Computed properties of Sc2VAsO8 (I-4m2)

Sc2VAsO8 was derived from ScVO4 (I41/amd) by replacing 50% of the V by As in an ordered pattern.

We optimised the atoms and lattice with plane-wave HSE06 in VASP, keeping the symmetry. We then ran LDA+U (GPAW; U = 3.25 eV on V 3d) on the result. For comparison we relaxed it with r2SCAN (VASP) and the machine-learned potential PET-MAD-S 1.6.

Computing times, on virtual CPUs of a shared Intel Xeon server
Method | k-points | One run
HSE06 (VASP) | 2×2×2 | not given
r2SCAN (VASP) | 5×5×5 | not given
LDA+U (GPAW) | 5×5×5 | 6.8 min on 2 CPUs
TASK (GPAW) | 5×5×5 | 14 min on 2 CPUs
DD-r2SCANH (VASP) | 3×3×3 | not given
PET-MAD-S 1.6 | n/a | under 1 s on 1 CPU
One run is the wall time to compute the 12-atom cell from scratch, at fixed geometry with those k-points, plus any analysis of its bands, orbitals and charges, which differs between methods. One run of DD-r2SCANH (VASP) leaves out the run for its permittivity. Semilocal runs correct the energies, forces and stresses of HSE06 (VASP) for a coarse k-mesh, and a single run's time leaves them out.

The HSE06 k-mesh is coarse, which can put its gap about 0.1 eV off.

data_Sc2VAsO8
_symmetry_space_group_name_H-M 'I-4m2'
_symmetry_Int_Tables_number 119
_cell_length_a 6.765
_cell_length_b 6.765
_cell_length_c 6.119
_cell_angle_alpha 90
_cell_angle_beta 90
_cell_angle_gamma 90
loop_
_atom_site_label
_atom_site_fract_x
_atom_site_fract_y
_atom_site_fract_z
O1 0 0.1874 0.3183
O2 0.3095 0 0.0706
Sc1 0 0.5 0.25
Sc2 0 0 0
As1 0 0 0.5
V1 0.5 0 0.25

Sc has 8 O at 2.14 to 2.35 Å; V has 4 O at 1.69 Å; As has 4 O at 1.69 Å.

Property | HSE06 | r2SCAN | LDA+U | PET-MAD-S 1.6
Band gap (eV) | 4.88 | 3.53 | 3.36 | n/a
Formation energy (eV/atom) | −2.728 | −2.836 | n/a | n/a
Volume per atom (Å³) | 11.67 | 11.73 | n/a | 11.66
Bulk modulus (GPa) | 162 | 163 | n/a | 155
Harmonic-mean electron mass (m_e) | n/a | 1.837 | 1.755 | n/a
Harmonic-mean hole mass (m_e) | n/a | 3.55 | 3.44 | n/a

In HSE06 the gap is direct; the valence edge is mainly O p; the conduction edge is mainly V d.

At 0 K, PBEsol in the program Quantum ESPRESSO finds no imaginary vibration at the zone centre.